Cu10AlPt (P-62m)

This crystal was built from Cu5Al (P-62m) by making a 1 + 1 superlattice of Al and In (0001) planes, then replacing In by Pt.

How was it computed?
r2SCAN: meta-GGA DFT (VASP), gave the structure
MACE-MPA-0: machine-learned potential, relaxed for itself
SCAN+rVV10: meta-GGA DFT (VASP), relaxed for itself

Computing times, on virtual CPUs of a shared Intel Xeon server
Method | k-points | One run
r2SCAN (VASP) | 8×8×4 | 2.2 min on 8 CPUs
revTPSS (VASP) | 8×8×4 | 2.5 min on 12 CPUs
SCAN+rVV10 (VASP) | 8×8×4 | 5.4 min on 16 CPUs
MACE-MPA-0 | n/a | under 1 s on 1 CPU
One run is the wall time to compute the 12-atom cell from scratch, at fixed geometry with those k-points, plus any analysis of its bands, orbitals and charges, which differs between methods.

Optical values are for the mean permittivity over polarisations, from direct transitions, broadened by 0.1 eV or more, and lack excitons, local fields and phonons. They have a k-mesh of their own (12×12×6), which can leave them a few per cent off. Free electrons have Gaussian fillings of 0.2 eV here, and an assumed damping of 0.1 eV. In tests on known metals, the reflectance of orange or red light was typically 5 points off, but up to 30 in coloured ones such as copper and gold. In tests on known crystals, the index and extinction at 193 nm were typically 0.1 off, and at times 0.6. SCAN+rVV10 is the meta-GGA SCAN with nonlocal correlation for dispersion forces. The density of states is a broadened average over interpolated bands, and can be 20% or more from the value at the Fermi level itself.

What does the calculation predict?
Property | r2SCAN | MACE-MPA-0 | SCAN+rVV10
Formation energy (eV/atom) | −0.109 | −0.099 | −0.139
Volume per atom (Å³) | 12.07 | 12.50 | 11.71
Reflectance at 589 nm (%) | 69.4 | n/a | 68.9
Refractive index at 589 nm | 1.73 | n/a | 1.83
Extinction coefficient at 193 nm | 1.69 | n/a | 1.75
Bulk modulus (GPa) | n/a | 137 | n/a
Density of states within 0.4 eV of E_F (states/eV per atom) | 0.34 | n/a | 0.34

It has no band gap in r2SCAN.

What is known of its stability?
At 0 K, MACE-MPA-0 finds no imaginary vibration in a supercell of 48 atoms.

Where are the atoms?
The crystal is hexagonal, P-62m (No. 189), with a = 4.450 Å, c = 8.449 Å. Its sites are Pt 1a (0, 0, 0); Al 1b (0, 0, 1/2); Cu 2c (1/3, 2/3, 0), 2d (1/3, 2/3, 1/2), 6i (0, 0.6644, 0.254).